Relaxed structures: ScTl2BiS4

One point defect at a time was put into ScTl2BiS4: Tl vacancy (site 1 of 2); S-on-Bi antisite; H interstitial. The perfect cell has 32 atoms. Its lattice was held, and the atoms relaxed.

A neutral Tl vacancy (site 1 of 2) in ScTl2BiS4 (P2/m), 32-atom cell, relaxed in r2SCAN:
{"group": "C2/m", "cell": {"a": 13.822, "b": 15.787, "c": 8.778, "beta": 122.1}, "sites": [["Bi", "8j", 0.249, 0.1246, 0.4964], ["S", "4i", 0.2238, 0.5, 0.7024], ["S", "4i", 0.2245, 0, 0.7037], ["S", "8j", 0.0102, 0.3751, 0.3068], ["S", "8j", 0.0109, 0.1263, 0.3104], ["S", "8j", 0.2255, 0.25, 0.7053], ["Sc", "2c", 0, 0, 0.5], ["Sc", "2d", 0, 0.5, 0.5], ["Sc", "4h", 0, 0.2494, 0.5], ["Tl", "2b", 0, 0.5, 0], ["Tl", "4g", 0, 0.2425, 0], ["Tl", "8j", 0.2439, 0.1226, 0.9989]]}

A neutral Tl vacancy (site 1 of 2) in ScTl2BiS4 (P2/m), 32-atom cell, relaxed in PBEsol:
{"group": "C2/m", "cell": {"a": 13.668, "b": 15.607, "c": 8.626, "beta": 122.32}, "sites": [["Bi", "8j", 0.2488, 0.1246, 0.4962], ["S", "4i", 0.2241, 0.5, 0.7066], ["S", "4i", 0.2252, 0, 0.7076], ["S", "8j", 0.0086, 0.3751, 0.3031], ["S", "8j", 0.009, 0.1264, 0.3069], ["S", "8j", 0.2262, 0.2498, 0.7095], ["Sc", "2c", 0, 0, 0.5], ["Sc", "2d", 0, 0.5, 0.5], ["Sc", "4h", 0, 0.2495, 0.5], ["Tl", "2b", 0, 0.5, 0], ["Tl", "4g", 0, 0.2433, 0], ["Tl", "8j", 0.2447, 0.1229, 0.9993]]}

A neutral S-on-Bi antisite in ScTl2BiS4 (P2/m), 32-atom cell, relaxed in r2SCAN:
32
Lattice="4.6624 0 7.4377 -6.9112 7.8933 -0.0019 -6.9112 -7.8933 -0.0019" pbc="T T T"
Tl -6.897 -3.96 0.11
Tl 0.015 0.024 0.111
Tl -10.413 1.978 0.169
S -5.568 -5.915 2.213
S -2.385 -3.966 2.224
S -9.296 0.029 2.222
S -5.537 -1.916 2.311
S -5.537 5.873 2.311
S -2.439 0.327 2.357
S -5.671 1.978 2.431
S -2.439 3.63 2.357
S -1.596 1.978 3.285
Sc -4.582 -7.881 3.709
Sc -4.582 -3.949 3.709
Bi -8.134 1.978 3.68
Bi -7.895 -2.013 3.763
Bi -0.984 -1.924 3.765
Sc -4.674 0.054 3.894
Sc -4.674 3.903 3.894
S -3.477 -1.933 5.142
S -3.477 5.889 5.142
S -3.593 -5.915 5.198
S -6.702 -3.932 5.17
S 0.209 -0.005 5.172
S -6.819 -0.109 5.325
S -6.819 4.066 5.325
S -3.769 1.978 5.417
Tl 1.022 1.978 7.175
Tl -5.595 -2.102 7.263
Tl 1.316 -1.834 7.264
Tl -2.218 0.028 7.314
Tl -2.218 3.929 7.314

A neutral S-on-Bi antisite in ScTl2BiS4 (P2/m), 32-atom cell, relaxed in PBEsol:
32
Lattice="4.6103 0 7.2907 -6.834 7.8033 -0.0018 -6.834 -7.8033 -0.0018" pbc="T T T"
Tl -6.838 -3.908 0.088
Tl -0.004 0.016 0.09
Tl -10.312 1.956 0.116
S -5.546 -5.848 2.144
S -2.375 -3.9 2.132
S -9.209 0.009 2.13
S -5.474 -1.888 2.235
S -5.474 5.799 2.235
S -2.362 0.326 2.337
S -5.578 1.956 2.338
S -2.362 3.585 2.337
S -1.474 1.956 3.328
Sc -4.541 -7.789 3.623
Sc -4.541 -3.906 3.623
Bi -8.03 1.956 3.605
Bi -7.837 -1.993 3.668
Bi -1.003 -1.899 3.67
Sc -4.608 0.049 3.814
Sc -4.608 3.862 3.814
S -3.544 -5.848 5.099
S -6.663 -3.948 5.055
S -3.457 -1.931 5.059
S 0.171 0.056 5.057
S -3.457 5.842 5.059
S -6.73 -0.086 5.248
S -6.73 3.997 5.248
S -3.686 1.956 5.313
Tl -5.565 -2.11 7.141
Tl 1.269 -1.782 7.143
Tl 1.041 1.956 7.096
Tl -2.195 0.023 7.195
Tl -2.195 3.889 7.195

A neutral H interstitial in ScTl2BiS4 (P2/m), 32-atom cell, relaxed in r2SCAN:
33
Lattice="4.6624 0 7.4377 -6.9112 7.8933 -0.0019 -6.9112 -7.8933 -0.0019" pbc="T T T"
Tl -6.911 -7.818 -0.001
Tl -6.86 3.947 0.058
Tl -3.638 -1.992 0.193
S -9.301 0.022 2.143
S -5.618 -5.829 2.173
S -2.413 -3.891 2.163
S -2.432 0.029 2.155
S -5.605 1.987 2.216
S -2.407 4.016 2.201
S -5.607 5.965 2.219
S -5.679 -1.925 2.288
Sc -4.595 -7.724 3.5
Sc -4.61 3.909 3.605
Sc -4.553 -3.912 3.692
Bi -7.923 -1.91 3.658
Bi -1.086 -1.92 3.666
Sc -4.547 0.062 3.705
Bi -8.019 2.01 3.661
Bi -1.13 2.038 3.654
S -3.529 -5.893 5.042
S -3.518 -1.932 5.084
S 0.248 0.048 5.128
S -3.51 2.018 5.082
S -6.722 3.978 5.14
S -6.711 -3.928 5.168
S -6.711 0.067 5.192
S -3.631 5.925 5.157
H 2.067 -1.361 5.4
Tl -2.294 -3.902 7.307
Tl -2.24 0.037 7.319
Tl -5.68 -1.947 7.379
Tl -5.655 2.032 7.372
Tl 1.254 2.007 7.383

A neutral H interstitial in ScTl2BiS4 (P2/m), 32-atom cell, relaxed in PBEsol:
33
Lattice="4.6103 0 7.2907 -6.834 7.8033 -0.0018 -6.834 -7.8033 -0.0018" pbc="T T T"
Tl -6.79 3.91 0.044
Tl -3.561 -1.988 0.164
S -5.558 -5.754 2.107
S -2.379 -3.861 2.099
S -9.19 0.026 2.059
S -2.406 0.029 2.082
S -2.384 3.956 2.125
S -5.612 -1.903 2.203
S -5.547 1.965 2.152
S -5.535 5.893 2.153
Sc -4.53 -7.636 3.42
Sc -4.558 3.869 3.539
Sc -4.51 -3.86 3.617
Bi -7.859 -1.897 3.599
Bi -1.079 -1.906 3.593
Sc -4.503 0.051 3.622
Bi -7.928 1.982 3.607
Bi -1.115 2.003 3.59
S -3.499 -5.826 4.976
S -3.482 -1.909 5.01
S -3.486 1.995 5.01
S -6.63 -3.883 5.106
S 0.285 0.025 5.069
S -6.63 0.052 5.132
S -6.636 3.937 5.088
S -3.591 5.877 5.068
H 1.999 -1.243 5.238
Tl -2.277 -3.862 7.167
Tl -5.615 -1.927 7.233
Tl -2.212 0.05 7.191
Tl -5.6 2.001 7.23
Tl 1.229 1.983 7.248
Tl -2.212 -7.754 7.276
